Relaxed structures: K2MgCl2I2

Hydrostatic pressure was applied to K2MgCl2I2. The atoms and the lattice relaxed at each pressure.

K2MgCl2I2 (I4/mmm), relaxed in PBEsol (GPAW):
{"group": "I4/mmm", "cell": {"a": 4.99, "c": 17.509}, "sites": [["Cl", "4c", 0, 0.5, 0], ["I", "4e", 0, 0, 0.1657], ["K", "4e", 0, 0, 0.3701], ["Mg", "2a", 0, 0, 0]]}

K2MgCl2I2 (I4/mmm), relaxed in LDA (VASP):
{"group": "I4/mmm", "cell": {"a": 4.896, "c": 17.069}, "sites": [["Cl", "4c", 0, 0.5, 0], ["I", "4e", 0, 0, 0.1681], ["K", "4e", 0, 0, 0.3708], ["Mg", "2a", 0, 0, 0]]}

K2MgCl2I2 (I4/mmm), relaxed in optB88-vdW (SIESTA):
{"group": "I4/mmm", "cell": {"a": 5.01, "c": 17.428}, "sites": [["Cl", "4c", 0, 0.5, 0], ["I", "4e", 0, 0, 0.1684], ["K", "4e", 0, 0, 0.3713], ["Mg", "2a", 0, 0, 0]]}

K2MgCl2I2 (I4/mmm), at 0.5 GPa, relaxed in HSE06 (VASP):
{"group": "I4/mmm", "cell": {"a": 5.013, "c": 17.684}, "sites": [["Cl", "4c", 0, 0.5, 0], ["I", "4e", 0, 0, 0.1647], ["K", "4e", 0, 0, 0.3693], ["Mg", "2a", 0, 0, 0]]}

K2MgCl2I2 (I4/mmm), at 0.5 GPa, relaxed in PBEsol (GPAW):
{"group": "I4/mmm", "cell": {"a": 4.956, "c": 17.317}, "sites": [["Cl", "4c", 0, 0.5, 0], ["I", "4e", 0, 0, 0.1671], ["K", "4e", 0, 0, 0.37], ["Mg", "2a", 0, 0, 0]]}

K2MgCl2I2 (I4/mmm), at 0.5 GPa, relaxed in r2SCAN (VASP):
{"group": "I4/mmm", "cell": {"a": 4.987, "c": 17.561}, "sites": [["Cl", "4c", 0, 0.5, 0], ["I", "4e", 0, 0, 0.1663], ["K", "4e", 0, 0, 0.37], ["Mg", "2a", 0, 0, 0]]}

K2MgCl2I2 (I4/mmm), at 0.5 GPa, relaxed in optB88-vdW (SIESTA):
{"group": "I4/mmm", "cell": {"a": 4.982, "c": 17.298}, "sites": [["Cl", "4c", 0, 0.5, 0], ["I", "4e", 0, 0, 0.1692], ["K", "4e", 0, 0, 0.3713], ["Mg", "2a", 0, 0, 0]]}

K2MgCl2I2 (I4/mmm), at 1 GPa, relaxed in HSE06 (VASP):
{"group": "I4/mmm", "cell": {"a": 4.983, "c": 17.498}, "sites": [["Cl", "4c", 0, 0.5, 0], ["I", "4e", 0, 0, 0.1659], ["K", "4e", 0, 0, 0.3691], ["Mg", "2a", 0, 0, 0]]}

K2MgCl2I2 (I4/mmm), at 1 GPa, relaxed in PBEsol (GPAW):
{"group": "I4/mmm", "cell": {"a": 4.926, "c": 17.154}, "sites": [["Cl", "4c", 0, 0.5, 0], ["I", "4e", 0, 0, 0.1682], ["K", "4e", 0, 0, 0.37], ["Mg", "2a", 0, 0, 0]]}

K2MgCl2I2 (I4/mmm), at 1 GPa, relaxed in r2SCAN (VASP):
{"group": "I4/mmm", "cell": {"a": 4.958, "c": 17.402}, "sites": [["Cl", "4c", 0, 0.5, 0], ["I", "4e", 0, 0, 0.1673], ["K", "4e", 0, 0, 0.37], ["Mg", "2a", 0, 0, 0]]}

K2MgCl2I2 (I4/mmm), at 1 GPa, relaxed in optB88-vdW (SIESTA):
{"group": "I4/mmm", "cell": {"a": 4.956, "c": 17.163}, "sites": [["Cl", "4c", 0, 0.5, 0], ["I", "4e", 0, 0, 0.17], ["K", "4e", 0, 0, 0.3715], ["Mg", "2a", 0, 0, 0]]}

K2MgCl2I2 (I4/mmm), at 1.5 GPa, relaxed in HSE06 (VASP):
{"group": "I4/mmm", "cell": {"a": 4.954, "c": 17.342}, "sites": [["Cl", "4c", 0, 0.5, 0], ["I", "4e", 0, 0, 0.167], ["K", "4e", 0, 0, 0.3692], ["Mg", "2a", 0, 0, 0]]}

K2MgCl2I2 (I4/mmm), at 1.5 GPa, relaxed in PBEsol (GPAW):
{"group": "I4/mmm", "cell": {"a": 4.899, "c": 17.016}, "sites": [["Cl", "4c", 0, 0.5, 0], ["I", "4e", 0, 0, 0.1691], ["K", "4e", 0, 0, 0.3702], ["Mg", "2a", 0, 0, 0]]}

K2MgCl2I2 (I4/mmm), at 1.5 GPa, relaxed in r2SCAN (VASP):
{"group": "I4/mmm", "cell": {"a": 4.931, "c": 17.263}, "sites": [["Cl", "4c", 0, 0.5, 0], ["I", "4e", 0, 0, 0.1682], ["K", "4e", 0, 0, 0.3701], ["Mg", "2a", 0, 0, 0]]}

K2MgCl2I2 (I4/mmm), at 1.5 GPa, relaxed in optB88-vdW (SIESTA):
{"group": "I4/mmm", "cell": {"a": 4.931, "c": 17.054}, "sites": [["Cl", "4c", 0, 0.5, 0], ["I", "4e", 0, 0, 0.1706], ["K", "4e", 0, 0, 0.3716], ["Mg", "2a", 0, 0, 0]]}

K2MgCl2I2 (I4/mmm), at 2 GPa, relaxed in HSE06 (VASP):
{"group": "I4/mmm", "cell": {"a": 4.928, "c": 17.206}, "sites": [["Cl", "4c", 0, 0.5, 0], ["I", "4e", 0, 0, 0.1679], ["K", "4e", 0, 0, 0.3693], ["Mg", "2a", 0, 0, 0]]}

K2MgCl2I2 (I4/mmm), at 2 GPa, relaxed in PBEsol (GPAW):
{"group": "I4/mmm", "cell": {"a": 4.874, "c": 16.894}, "sites": [["Cl", "4c", 0, 0.5, 0], ["I", "4e", 0, 0, 0.1699], ["K", "4e", 0, 0, 0.3703], ["Mg", "2a", 0, 0, 0]]}

K2MgCl2I2 (I4/mmm), at 2 GPa, relaxed in r2SCAN (VASP):
{"group": "I4/mmm", "cell": {"a": 4.907, "c": 17.142}, "sites": [["Cl", "4c", 0, 0.5, 0], ["I", "4e", 0, 0, 0.1689], ["K", "4e", 0, 0, 0.3702], ["Mg", "2a", 0, 0, 0]]}

K2MgCl2I2 (I4/mmm), at 2 GPa, relaxed in LDA (VASP):
{"group": "I4/mmm", "cell": {"a": 4.799, "c": 16.594}, "sites": [["Cl", "4c", 0, 0.5, 0], ["I", "4e", 0, 0, 0.1712], ["K", "4e", 0, 0, 0.3714], ["Mg", "2a", 0, 0, 0]]}

K2MgCl2I2 (I4/mmm), at 2 GPa, relaxed in optB88-vdW (SIESTA):
{"group": "I4/mmm", "cell": {"a": 4.908, "c": 16.952}, "sites": [["Cl", "4c", 0, 0.5, 0], ["I", "4e", 0, 0, 0.1712], ["K", "4e", 0, 0, 0.3718], ["Mg", "2a", 0, 0, 0]]}
